Computed properties of SrPbW2S8 (I-4)

This crystal was modelled from BaWO4 (I41/a) by replacing 50% of the Ba by Sr in an ordered pattern, then replacing Ba by Pb, then replacing O by S.

The geometry is from HSE06 (VASP, 520 eV cutoff) under symmetry constraints. Single-point runs followed with G0W0@r2SCAN (VASP). Values from r2SCAN (VASP) follow a separate relaxation.

Computing times, on virtual CPUs of a shared Intel Xeon server
Method | k-points | One run
HSE06 (VASP) | 3×3×3 | 14 min on 16 CPUs
r2SCAN (VASP) | 4×4×4 | 3.5 min on 2 CPUs
r2SCAN+rVV10 (VASP) | 4×4×4 | 7.6 min on 1 CPU
PBE0 (VASP) | 2×2×2 | 5 min on 4 CPUs
G0W0@r2SCAN (VASP) | 2×2×2 | 9.6 min on 16 CPUs
evGW0@r2SCAN (VASP) | 2×2×2 | 12 min on 16 CPUs
One run is the wall time to compute the 12-atom cell from scratch, at fixed geometry with those k-points, plus any analysis of its bands, orbitals and charges, which differs between methods. Semilocal runs correct the energies, forces and stresses of HSE06 (VASP) for a coarse k-mesh, and a single run's time leaves them out.

The G0W0@r2SCAN k-mesh misses a band edge, which was reached by a step of 0.21 eV along the r2SCAN bands. Spin-orbit coupling is left out of the properties listed below, though the crystal holds Pb and W. The formation energy's elemental references include the S8 molecule. The HSE06 k-mesh is coarse, which can put its gap about 0.05 eV off.

Property | HSE06 | G0W0@r2SCAN | r2SCAN
Band gap (eV) | 1.87 | 2.12 | 1.40
Formation energy (eV/atom) | −0.685 | n/a | −0.842
Volume per atom (Å³) | 26.17 | n/a | 26.07
Harmonic-mean electron mass (m_e) | 1.444 | n/a | n/a

In HSE06 the gap is indirect; the conduction edge is mainly W d. The self-consistent evGW0@r2SCAN in the program VASP gives a band gap of 2.24 eV.

At 0 K, the machine-learned potential PET-MAD-S 1.6 finds no imaginary vibration in a supercell of 48 atoms.

The crystal is tetragonal (I-4). Its primitive cell in fractional coordinates:
a, b, c = 6.288, 6.288, 9.102 Å; α, β, γ = 110.21°, 110.21°, 90°
S 0.0433 0.4163 0.3442
S 0.707 0.8349 0.1523
S 0.1651 0.5547 0.8477
S 0.5837 0.6991 0.6558
S 0.3009 0.928 0.3442
S 0.4453 0.3174 0.1523
S 0.6826 0.293 0.8477
S 0.072 0.9567 0.6558
Sr 0.75 0.25 0.5
Pb 0 0 0
W 0.25 0.75 0.5
W 0.5 0.5 0